Computed properties of CdSiAs2 (Amm2)

This crystal was derived from CdSiAs2 (I-42d) by rearranging the Si and Cd atoms into a pattern of space group Amm2.

How was it computed?
VASP relaxed the cell in PBEsol, with PBE PAW potentials (Si, As, Cd), a 450 eV cutoff, Gaussian smearing of 0.1 eV. That geometry also served for the hybrid HSE06 (VASP). A copy was also relaxed with the machine-learned potential PET-OMat-S.

Computing times, on virtual CPUs of a shared Intel Xeon server
Method | k-points | One run
PBEsol (VASP) | 5×5×4 | not given
r2SCAN (GPAW) | 5×5×4 | 18 min on 8 CPUs
MS-B86bl (VASP) | 5×5×4 | not given
sX-LDA (VASP) | 3×3×2 | not given
HSE06 (VASP) | 6×6×4 | not given
PET-OMat-S | n/a | under 1 s on 1 CPU
One run is the wall time to compute the 16-atom cell from scratch, at fixed geometry with those k-points, plus any analysis of its bands, orbitals and charges, which differs between methods. HSE06 (VASP) takes its exact exchange from every second k-point along each axis.

HSE06 tends to make a metal's bands too wide and its moments too large, so a GGA is often nearer to measurement. The density of states is a broadened average over interpolated bands, and can be 20% or more from the value at the Fermi level itself.

What does the calculation predict?
Formation energy (eV/atom): PBEsol gives 0.036, PET-OMat-S gives 0.006
Volume per atom (Å³): PBEsol gives 24.44, PET-OMat-S gives 25.70
Bulk modulus (GPa): PET-OMat-S gives 50
Density of states within 0.4 eV of E_F (states/eV per atom): PBEsol gives 0.26, HSE06 gives 0.17

It has no band gap in PBEsol. It has none in HSE06 either.

What has been measured?
A sample of this composition has been made, with a cell that fits I-42d (quoted by Martinez et al., 2015).

What is known of its stability?
At 0 K, PET-OMat-S finds no imaginary vibration at the zone centre. In PBEsol another ordering, of space group Fdd2, lies 131 meV/atom lower.

Where are the atoms?
data_CdSiAs2
_symmetry_space_group_name_H-M 'Amm2'
_symmetry_Int_Tables_number 38
_cell_length_a 8.202
_cell_length_b 8.138
_cell_length_c 11.718
_cell_angle_alpha 90
_cell_angle_beta 90
_cell_angle_gamma 90
loop_
_atom_site_label
_atom_site_fract_x
_atom_site_fract_y
_atom_site_fract_z
Si1 0 0.2701 0.2377
Cd1 0.5 0.2626 0.2555
Si2 0.2435 0 0.5056
Cd2 0.2353 0 0.9989
As1 0 0 0.3631
As2 0.5 0 0.893
As3 0.2371 0.2609 0.1237
As4 0 0 0.8565
As5 0.5 0 0.3972